Magnetic moments of Gd3Nd2Sb3 (P63/mcm)

The starting structure is that of Nd5Sb3 (P63/mcm), with the Nd on one of its sites replaced by Gd.

VASP relaxed the atoms and the lattice in PBE+U, with PBE PAW potentials (Sb, Nd_3, Gd), a 520 eV cutoff, Gaussian smearing of 0.1 eV, U = 6 eV on Gd f and 3×3×4 k-points along the computed cell's own vectors. The spins are collinear and spin–orbit coupling is left out, so no moment has an orbital part. An atom's moment is the part within a sphere round it, so the atoms' moments needn't add up to the cell's. In a test, a search of spin orders like the one below ended with antiparallel spins for three in four known antiferromagnets, and with parallel ones for seven in eight ferromagnets.

Computing times, on virtual CPUs of a shared Intel Xeon server
Method | k-points | Work | Runs | Total CPU time
PBE+U (VASP) | 3×3×4 | 1 cell of 16 atoms, relaxed | 7 | 14 h
A total includes any relaxation, mostly from another method's geometry, and further runs for band edges, spin states, other properties or references, whose cells and meshes can differ.

The 4f electrons of Nd are frozen in the core, as in Nd³⁺, so no computed moment includes theirs. By Hund's rules the free ion has 3.27 μB, from spin and orbit together, and a crystal's field can lower that. The PBE+U formation energy is against the pure elements, each relaxed by the same method, and has no fitted corrections. In a test on known compounds, such values lay typically 0.05 eV per atom from measured enthalpies, and over 0.18 in one case of ten. It doesn't show whether the crystal is stable against other compounds.

The crystal is hexagonal (P63/mcm). Its 16-atom cell in fractional coordinates:
a, b, c = 9.191, 9.191, 6.49 Å; α, β, γ = 90°, 90°, 120°
Sb 0.3858 0.3858 0.25
Sb 0.6142 0 0.25
Sb 0 0.6142 0.25
Sb 0.6142 0.6142 0.75
Sb 0.3858 0 0.75
Sb 0 0.3858 0.75
Nd 0.6667 0.3333 0.5
Nd 0.3333 0.6667 0.5
Nd 0.3333 0.6667 0
Nd 0.6667 0.3333 0
Gd 0.752 0.752 0.25
Gd 0.248 0 0.25
Gd 0 0.248 0.25
Gd 0.248 0.248 0.75
Gd 0.752 0 0.75
Gd 0 0.752 0.75

Spin moments in μB, without the 4f electrons of Nd, in the same order of atoms:
PBE+U: −0.01 −0.01 −0.01 0.01 0.01 0.01 0.00 0.00 0.00 0.00 7.00 7.00 7.00 −7.00 −7.00 −7.00

Net spin moment of the 16-atom cell, without the 4f electrons of Nd: PBE+U gives 0.04 μB
Formation energy: PBE+U gives −0.930 eV/atom
Volume: PBE+U gives 29.67 Å³ per atom

In PBE+U the state given has antiparallel spins that cancel, and no gap or one of under 0.1 eV. Its spins started with sizes of 7 μB on Gd. The crystal was first relaxed from a start with parallel spins, and two other patterns of signs were then tried at that geometry. The lower lay 13 meV per atom of Gd below the first state, so it was relaxed in its turn and is the one given. The first had parallel spins, with a net moment of 45.21 μB for this cell. An order that wasn't tried may lie lower. The relaxation kept the symmetry of the atoms and their starting spins. Any distortions of under 0.02 Å were then averaged out.